Computed properties of Pt2CuAl3 (P-4m2)

Pt2CuAl3 was derived from Pt2AgAl3 (P-4m2; itself made from PtAl2 by substitution) by replacing Ag by Cu.

Structure relaxed by PBEsol in a DFT program. Relaxed separately: the machine-learned potential PET-OMat-S.

Computing times, on virtual CPUs of a shared Intel Xeon (Granite Rapids) server
Method | k-points | One run
PBEsol | 10×10×7 | 76 s on 1 CPU
r2SCAN | 10×10×7 | 2 min on 1 CPU
PET-OMat-S | n/a | under 1 s on 1 CPU
One run is the wall time to compute the 6-atom cell from scratch, at fixed geometry with those k-points, plus any analysis of its bands, orbitals and charges, which differs between methods.

PBEsol: This metal's shear constants change too much with the k-mesh or smearing to give. The plasma energy is the unscreened one, from the bands' slopes on the Fermi surface, which was sampled on a fine grid of its own, and not on the k-mesh. It is not the plasmon's energy, which is shifted by transitions between bands. Among metals that have been measured, Drude fits to optical data mostly come within 10% of such values for simple and noble metals. They are up to about 40% lower for transition metals and their compounds, and lower still for strongly correlated ones. The mean over directions is a root mean square. Spin-orbit coupling can matter with Pt: in tests on metals with 5d elements, it lowered the plasma energy by 5% typically and 17% at most. The resistivity is only the part that phonons cause in a perfect, ordered crystal, by the Boltzmann equation with harmonic phonons and no thermal expansion. In tests, half of 39 compounds measured 1.2 to 2 times PBEsol's, in part from their defects. A third measured more, carbides often several times as much, and a few somewhat less. Spin-orbit coupling is left out, and can matter with Pt: in tests with Ta, W, Re, Ir and Pt, leaving it out put the resistivity 4 to 36% low. The mean over directions is the inverse of the mean conductivity, and is near a polycrystal's value.

The crystal is tetragonal (P-4m2). Its primitive cell in fractional coordinates:
a, b, c = 4.126, 4.126, 5.87 Å; α, β, γ = 90°, 90°, 90°
Al 0.5 0.5 0.5
Al 0 0 0.5
Al 0 0 0
Cu 0.5 0.5 0
Pt 0.5 0 0.7443
Pt 0 0.5 0.2557

Method | Formation energy (eV/atom) | Volume per atom (Å³) | Resistivity from phonons at 300 K (mean over directions), in μΩ cm | Drude plasma energy (mean over directions), in eV
PBEsol | −0.634 | 16.65 | 13.8 | 6.43
PET-OMat-S | −0.683 | 17.12 | n/a | n/a

It has no band gap in PBEsol.

At 0 K, PBEsol finds no imaginary vibration in a supercell of 108 atoms.